Relaxed structures: Ta2Ru3Al

Films of Ta2Ru3Al with (101) faces were cut to different thicknesses. Each has the bulk's composition, and bare surfaces. Indices refer to the conventional cell of the ordered crystal (P4/mmm). On the cubic axes of the simpler crystal in which Al and Ta aren't told apart, (101) is of the type {310}. The in-plane lattice was held at the bulk's, and all atoms relaxed.

The (101) surface of Ta2Ru3Al (P4/mmm), 5.9 Å film, relaxed in r2SCAN:
12
Lattice="9.7424 0 0 0 3.1135 0 0 0 17.9334" pbc="T T F"
Ta 1.402 0 6.722
Ru 6.205 1.557 6.657
Al 4.356 0 7.494
Ru 9.417 1.557 7.575
Ta 7.251 0 8.222
Ru 2.471 1.557 8.461
Ru 5.276 1.557 9.472
Ta 0.497 0 9.711
Al 3.391 0 10.439
Ru 8.072 1.557 10.358
Ta 6.345 0 11.211
Ru 1.542 1.557 11.277

The (101) surface of Ta2Ru3Al (P4/mmm), 5.9 Å film, relaxed in PBEsol:
12
Lattice="9.6944 0 0 0 3.1026 0 0 0 17.9334" pbc="T T F"
Ru 6.196 1.551 6.655
Ta 1.42 0 6.752
Al 4.336 0 7.457
Ru 9.374 1.551 7.581
Ta 7.224 0 8.225
Ru 2.469 1.551 8.485
Ru 5.24 1.551 9.449
Ta 0.485 0 9.709
Ru 8.03 1.551 10.353
Al 3.372 0 10.476
Ta 6.289 0 11.181
Ru 1.513 1.551 11.278

The (101) surface of Ta2Ru3Al (P4/mmm), 8.8 Å film, relaxed in r2SCAN:
18
Lattice="9.7424 0 0 0 3.1135 0 0 0 20.8728" pbc="T T F"
Ta 1.416 0 6.595
Ru 6.215 1.557 6.691
Al 4.351 0 7.495
Ru 9.466 1.557 7.566
Ta 7.25 0 8.255
Ru 2.461 1.557 8.475
Ru 5.276 1.557 9.444
Ta 0.515 0 9.564
Al 3.375 0 10.436
Ru 8.246 1.557 10.436
Ta 6.235 0 11.308
Ru 1.473 1.557 11.429
Ru 4.288 1.557 12.398
Ta 9.242 0 12.618
Ru 7.026 1.557 13.307
Al 2.399 0 13.378
Ru 0.534 1.557 14.182
Ta 5.334 0 14.278

The (101) surface of Ta2Ru3Al (P4/mmm), 8.8 Å film, relaxed in PBEsol:
18
Lattice="9.6944 0 0 0 3.1026 0 0 0 20.8728" pbc="T T F"
Ta 1.432 0 6.624
Ru 6.238 1.551 6.711
Al 4.35 0 7.464
Ru 9.412 1.551 7.558
Ta 7.229 0 8.295
Ru 2.463 1.551 8.481
Ru 5.246 1.551 9.444
Ta 0.515 0 9.562
Al 3.358 0 10.436
Ru 8.205 1.551 10.436
Ta 6.202 0 11.311
Ru 1.47 1.551 11.429
Ru 4.254 1.551 12.392
Ta 9.181 0 12.578
Ru 6.999 1.551 13.315
Al 2.366 0 13.408
Ta 5.284 0 14.249
Ru 0.479 1.551 14.162
